Sc2Ru3Cu3C2 (P4mm)

Sc2Ru3Cu3C2 was derived from Sc2Ru3Ni3C2 (P-4m2; itself made from ScCo3C by substitution) by replacing Ni by Cu, then rearranging the Cu and Ru atoms into a pattern of space group P4mm.

The geometry is from PBE (VASP, 520 eV cutoff) under symmetry constraints. Values from the machine-learned potential PET-MAD-S 1.6 follow a separate relaxation.

Computing times, on virtual CPUs of a shared Intel Xeon (Granite Rapids) server
Method | k-points | One run
PBE (VASP) | 8×8×4 | not given
r2SCAN (Quantum ESPRESSO) | 8×8×4 | 7.6 min on 16 CPUs
PET-MAD-S 1.6 | n/a | under 1 s on 1 CPU
One run is the wall time to compute the 10-atom cell from scratch, at fixed geometry with those k-points, plus any analysis of its bands, orbitals and charges, which differs between methods.

The density of states is a broadened average over interpolated bands, and can be 20% or more from the value at the Fermi level itself. The formation energy's elemental references include diamond-cubic C.

{"space_group": "P4mm (No. 99)", "abc_angstrom": [4.048, 4.048, 8.112], "angles": [90, 90, 90], "sites": [["C", "1b", 0.5, 0.5, 0.2377], ["C", "1b", 0.5, 0.5, 0.7582], ["Sc", "1a", 0, 0, 0.9616], ["Sc", "1a", 0, 0, 0.5035], ["Cu", "1b", 0.5, 0.5, 0.0014], ["Cu", "2c", 0, 0.5, 0.2466], ["Ru", "2c", 0, 0.5, 0.7312], ["Ru", "1b", 0.5, 0.5, 0.4831]]}

Property | Method and value
Formation energy (eV/atom) | PBE gives −0.098, PET-MAD-S 1.6 gives −0.110
Volume per atom (Å³) | PBE gives 13.30, PET-MAD-S 1.6 gives 13.08
Density of states at E_F (states/eV per atom) | PBE gives 0.42

It has no band gap in PBE.

At 0 K, PET-MAD-S 1.6 finds it unstable, with imaginary vibration at the zone centre (down to 40i cm⁻¹).